Relaxed structures: Pt3Ag

A uniaxial stress strained Pt3Ag along [111]. Positive strain is tensile. The atoms and the rest of the lattice relaxed, so that the only stress is the imposed one.

Pt3Ag (Pm-3m), +0.75% uniaxial strain along [111], relaxed in r2SCAN (VASP):
{"group": "R-3m", "cell": {"a": 5.604, "c": 6.932}, "sites": [["Ag", "3a", 0, 0, 0], ["Pt", "9e", 0, 0.5, 0]]}

Pt3Ag (Pm-3m), +0.75% uniaxial strain along [111], relaxed in PBEsol (VASP):
{"group": "R-3m", "cell": {"a": 5.557, "c": 6.873}, "sites": [["Ag", "3a", 0, 0, 0], ["Pt", "9e", 0, 0.5, 0]]}

Pt3Ag (Pm-3m), +1.5% uniaxial strain along [111], relaxed in r2SCAN (VASP):
{"group": "R-3m", "cell": {"a": 5.591, "c": 6.984}, "sites": [["Ag", "3a", 0, 0, 0], ["Pt", "9e", 0, 0.5, 0]]}

Pt3Ag (Pm-3m), +1.5% uniaxial strain along [111], relaxed in PBEsol (VASP):
{"group": "R-3m", "cell": {"a": 5.544, "c": 6.924}, "sites": [["Ag", "3a", 0, 0, 0], ["Pt", "9e", 0, 0.5, 0]]}

Pt3Ag (Pm-3m), +2.25% uniaxial strain along [111], relaxed in r2SCAN (VASP):
{"group": "R-3m", "cell": {"a": 5.578, "c": 7.035}, "sites": [["Ag", "3a", 0, 0, 0], ["Pt", "9e", 0, 0.5, 0]]}

Pt3Ag (Pm-3m), +2.25% uniaxial strain along [111], relaxed in PBEsol (VASP):
{"group": "R-3m", "cell": {"a": 5.532, "c": 6.976}, "sites": [["Ag", "3a", 0, 0, 0], ["Pt", "9e", 0, 0.5, 0]]}

Pt3Ag (Pm-3m), +2.25% uniaxial strain along [111], other dimensions held, relaxed in r2SCAN (VASP):
{"group": "R-3m", "cell": {"a": 5.618, "c": 7.035}, "sites": [["Ag", "3a", 0, 0, 0], ["Pt", "9e", 0, 0.5, 0]]}

Pt3Ag (Pm-3m), +2.25% uniaxial strain along [111], other dimensions held, relaxed in PBEsol (VASP):
{"group": "R-3m", "cell": {"a": 5.57, "c": 6.976}, "sites": [["Ag", "3a", 0, 0, 0], ["Pt", "9e", 0, 0.5, 0]]}
